Relaxed structures: TaNb3P4

In strained TaNb3P4, one Nb atom in 12 (site 3 of 3) was replaced by Zr or Hf. All runs used one cell of 32 atoms, in which the atoms and the lattice normal to the strained plane relaxed.

TaNb3P4 (Pmm2), under -1.2% of biaxial strain in the (010) plane ({100} on the underlying tetragonal axes), relaxed in PBEsol (VASP):
{"group": "Pmm2", "cell": {"a": 3.274, "b": 3.355, "c": 11.144}, "sites": [["Nb", "1a", 0, 0, 0.5006], ["Nb", "1c", 0.5, 0, 0.7503], ["Nb", "1d", 0.5, 0.5, 0.0009], ["P", "1a", 0, 0, 0.0825], ["P", "1b", 0, 0.5, 0.8317], ["P", "1c", 0.5, 0, 0.3318], ["P", "1d", 0.5, 0.5, 0.5827], ["Ta", "1b", 0, 0.5, 0.2498]]}

Zr substituting for Nb (site 3 of 3) in TaNb3P4 (Pmm2), under -1.2% of biaxial strain in the (010) plane ({100} on the underlying tetragonal axes), 1 in 12, relaxed in PBEsol (VASP):
{"group": "Fmm2", "cell": {"a": 6.75, "b": 13.097, "c": 22.288}, "sites": [["Nb", "4a", 0, 0, 0.7497], ["Nb", "8b", 0.25, 0.25, 0.3764], ["Nb", "8c", 0, 0.1256, 0.6246], ["Nb", "8c", 0, 0.1256, 0.1246], ["Nb", "8c", 0, 0.2486, 0.2505], ["Nb", "8d", 0.2478, 0, 0.8761], ["P", "4a", 0, 0, 0.0405], ["P", "4a", 0, 0, 0.5403], ["P", "8b", 0.25, 0.25, 0.1664], ["P", "8c", 0, 0.1243, 0.4162], ["P", "8c", 0, 0.125, 0.9168], ["P", "8c", 0, 0.2497, 0.0404], ["P", "8d", 0.2461, 0, 0.665], ["P", "16e", 0.2445, 0.1268, 0.7918], ["Ta", "16e", 0.2495, 0.125, 0.4997], ["Zr", "4a", 0, 0, 0.2505]]}

Hf substituting for Nb (site 3 of 3) in TaNb3P4 (Pmm2), under -1.2% of biaxial strain in the (010) plane ({100} on the underlying tetragonal axes), 1 in 12, relaxed in PBEsol (VASP):
{"group": "Fmm2", "cell": {"a": 6.742, "b": 13.097, "c": 22.288}, "sites": [["Hf", "4a", 0, 0, 0.7495], ["Nb", "4a", 0, 0, 0.2502], ["Nb", "8b", 0.25, 0.25, 0.1238], ["Nb", "8c", 0, 0.1254, 0.3753], ["Nb", "8c", 0, 0.1256, 0.8752], ["Nb", "8c", 0, 0.2486, 0.7495], ["Nb", "8d", 0.2484, 0, 0.1241], ["P", "4a", 0, 0, 0.4596], ["P", "4a", 0, 0, 0.9594], ["P", "8b", 0.25, 0.25, 0.3336], ["P", "8c", 0, 0.1245, 0.5838], ["P", "8c", 0, 0.1249, 0.0834], ["P", "8c", 0, 0.2498, 0.9595], ["P", "8d", 0.2469, 0, 0.3345], ["P", "16e", 0.2456, 0.1265, 0.2084], ["Ta", "16e", 0.2496, 0.125, 0.5003]]}
